Relaxed structures: C8H2Br4O4

In C8H2Br4O4, every Br atom was replaced by F, Cl or I. Each began in the structure of C8H2Br4O4, and the atoms and the lattice relaxed within its symmetry.

C8H2Br4O4 (C2/m), relaxed in rVV10 (our DFT code):
{"group": "C2/m", "cell": {"a": 7.931, "b": 11.537, "c": 6.215, "beta": 95.95}, "sites": [["Br", "8j", 0.1371, 0.255, 0.2314], ["C", "4i", 0.127, 0.5, 0.1743], ["C", "4i", 0.2134, 0, 0.6707], ["C", "8j", 0.0617, 0.3947, 0.0892], ["H", "4i", 0.1143, 0, 0.3777], ["O", "4i", 0.0761, 0, 0.7477], ["O", "4i", 0.2324, 0, 0.4608]]}

C8H2F4O4 (C2/m), relaxed in rVV10 (our DFT code):
{"group": "C2/m", "cell": {"a": 8.717, "b": 9.924, "c": 4.876, "beta": 94.98}, "sites": [["C", "4i", 0.1346, 0.5, 0.1827], ["C", "4i", 0.2086, 0, 0.6604], ["C", "8j", 0.066, 0.3793, 0.0913], ["F", "8j", 0.1299, 0.2607, 0.1789], ["H", "4i", 0.1007, 0, 0.3029], ["O", "4i", 0.0934, 0, 0.7889], ["O", "4i", 0.2105, 0, 0.3896]]}

C8H2I4O4 (C2/m), relaxed in r2SCAN+D3(BJ) (VASP):
{"group": "C2/m", "cell": {"a": 9.165, "b": 10.562, "c": 8.291, "beta": 114.58}, "sites": [["C", "4i", 0.1413, 0.5, 0.153], ["C", "4i", 0.1999, 0, 0.6894], ["C", "8j", 0.0712, 0.3846, 0.0775], ["H", "4i", 0.0926, 0, 0.4362], ["I", "8j", 0.182, 0.2178, 0.2045], ["O", "4i", 0.0755, 0, 0.7127], ["O", "4i", 0.2069, 0, 0.535]]}

C8H2Cl4O4 (C2/m), held on the lattice of C8H2Br4O4, relaxed in rVV10 (our DFT code):
{"group": "C2/m", "cell": {"a": 7.93, "b": 11.537, "c": 6.216, "beta": 95.95}, "sites": [["C", "4i", 0.1284, 0.5, 0.1724], ["C", "4i", 0.2121, 0, 0.6722], ["C", "8j", 0.0627, 0.3946, 0.0886], ["Cl", "8j", 0.1342, 0.2662, 0.2118], ["H", "4i", 0.1157, 0, 0.3783], ["O", "4i", 0.0746, 0, 0.7486], ["O", "4i", 0.2329, 0, 0.4635]]}
